CoAuIn4 (R-3m)

The starting structure is that of PtAl2 (Fm-3m), with Pt replaced by equal parts of Co and Au and Al replaced by In in one ordered arrangement.

Structure relaxed by PBE in the program VASP. Relaxed separately: the machine-learned potential MACE-MPA-0.

Computing times, on virtual CPUs of a shared server
Method | k-points | One run
PBE (VASP) | 10×10×10 | 3.8 min on 1 CPU
r2SCAN (VASP) | 10×10×10 | 8.5 min on 8 CPUs
MACE-MPA-0 | n/a | under 1 s on 1 CPU
One run is the wall time to compute the 6-atom cell from scratch, at fixed geometry with those k-points, plus any analysis of its bands, orbitals and charges, which differs between methods.

The density of states is a broadened average over interpolated bands, and can be 20% or more from the value at the Fermi level itself. The properties listed below are for a state with no moment on Co.

Trigonal, R-3m (No. 166, hexagonal axes), with a = 4.535 Å, c = 22.514 Å
Co 3a (0, 0, 0)
In 6c (0, 0, 0.3665), 6c (0, 0, 0.1162)
Au 3b (0, 0, 1/2)

Formation energy (eV/atom): PBE gives −0.087, MACE-MPA-0 gives −0.111
Volume per atom (Å³): PBE gives 22.28, MACE-MPA-0 gives 22.11
Bulk modulus (GPa): MACE-MPA-0 gives 70
Density of states at E_F (states/eV per atom): PBE gives 0.60

It has no band gap in PBE.

At 0 K, MACE-MPA-0 finds no imaginary vibration in a supercell of 48 atoms.